Trigonal WReAg from first principles

This crystal was derived from WMoAg (P3m1; itself made from Mo by substitution) by replacing Mo by Re.

How was it computed?
The DFT code relaxed the cell in PBEsol, with the DFT code's soft PAW datasets, plane waves to 420 eV, Gaussian smearing of 0.1 eV. A copy was also relaxed with the machine-learned potential PET-MAD-S 1.6.

Computing times, on virtual CPUs of a shared Intel Xeon (Granite Rapids) server
Method | k-points | One run
PBEsol | 9×9×14 | 40 s on 1 CPU
r2SCAN | 9×9×14 | 60 s on 1 CPU
PET-MAD-S 1.6 | n/a | under 1 s on 1 CPU
One run is the wall time to compute the 3-atom cell from scratch, at fixed geometry with those k-points, plus any analysis of its bands, orbitals and charges, which differs between methods.

The plasma energy is the unscreened one, from the bands' slopes on the Fermi surface, which was sampled on a fine grid of its own, and not on the k-mesh. It is not the plasmon's energy, which is shifted by transitions between bands. Among metals that have been measured, Drude fits to optical data mostly come within 10% of such values for simple and noble metals. They are up to about 40% lower for transition metals and their compounds, and lower still for strongly correlated ones. The mean over directions is a root mean square. Spin-orbit coupling can matter with Re and W: in tests on metals with 5d elements, it lowered the plasma energy by 5% typically and 17% at most. The resistivity is only the part that phonons cause in a perfect, ordered crystal, by the Boltzmann equation with harmonic phonons and no thermal expansion. In tests, half of 39 compounds measured 1.2 to 2 times PBEsol's, in part from their defects. A third measured more, carbides often several times as much, and a few somewhat less. Spin-orbit coupling is left out, and can matter with Re or W: in tests with Ta, W, Re, Ir and Pt, leaving it out put the resistivity 4 to 36% low. The mean over directions is the inverse of the mean conductivity, and is near a polycrystal's value.

Where are the atoms?
The crystal is trigonal (P3m1). Its primitive cell in POSCAR format:
WReAg
1.0
4.494 0 0
-2.247 3.8919 0
0 0 2.6577
Re Ag W
1 1 1
Direct
0.3333 0.6667 0.7049
0.6667 0.3333 0.329
0 0 0.9661

What does the calculation predict?
Method | Formation energy (eV/atom) | Volume per atom (Å³) | Resistivity from phonons at 300 K (mean over directions), in μΩ cm | Drude plasma energy (mean over directions), in eV
PBEsol | 0.448 | 15.49 | 16.3 | 4.89
PET-MAD-S 1.6 | 0.565 | 15.81 | n/a | n/a

It has no band gap in PBEsol, and the states at the Fermi level are mainly W d and Re d.

What is known of its stability?
At 0 K, PBEsol finds no imaginary vibration in a supercell of 108 atoms. In PBEsol it is unstable against its elements.